Crystal record: Pd3NiGeSi3 (Pm)

Pd3NiGeSi3 was derived from Pt3NiGeSi3 (Pm; itself made from PtSi by substitution) by replacing Pt by Pd.

How was it computed?
The geometry is from PBEsol (VASP, 500 eV cutoff) under symmetry constraints. Values from the machine-learned potential PET-OMat-S follow a separate relaxation.

Computing times, on virtual CPUs of a shared server
Method | k-points | One run
PBEsol (VASP) | 6×10×6 | 1.9 min on 4 CPUs
r2SCAN (VASP) | 6×10×6 | 6.3 min on 4 CPUs
PET-OMat-S | n/a | under 1 s on 1 CPU
One run is the wall time to compute the 8-atom cell from scratch, at fixed geometry with those k-points, plus any analysis of its bands, orbitals and charges, which differs between methods.

The density of states is a broadened average over interpolated bands, and can be 20% or more from the value at the Fermi level itself. The properties listed below are for a state with no moment on Ni.

What does the calculation predict?
Formation energy (eV/atom): PBEsol gives −0.557, PET-OMat-S gives −0.460
Volume per atom (Å³): PBEsol gives 14.22, PET-OMat-S gives 14.76
Bulk modulus (GPa): PET-OMat-S gives 139
Density of states at E_F (states/eV per atom): PBEsol gives 0.27

It has no band gap in PBEsol.

What is known of its stability?
At 0 K, PET-OMat-S finds no imaginary vibration in a supercell of 16 atoms.

Where are the atoms?
The crystal is monoclinic (Pm). Its primitive cell in JSON:
{"lattice_angstrom": [[-0.0034, 0.0, -5.508], [0.0, -3.4325, 0.0], [-6.0167, 0.0, 0.0062]], "species": ["Si", "Si", "Si", "Ni", "Ge", "Pd", "Pd", "Pd"], "fractional": [[0.3018, 0.5, 0.9092], [0.1711, 0.0, 0.436], [0.8323, 0.5, 0.5887], [0.0098, 0.0, 0.802], [0.6841, 0.0, 0.0693], [0.5053, 0.0, 0.6885], [0.4936, 0.5, 0.3167], [0.002, 0.5, 0.1896]]}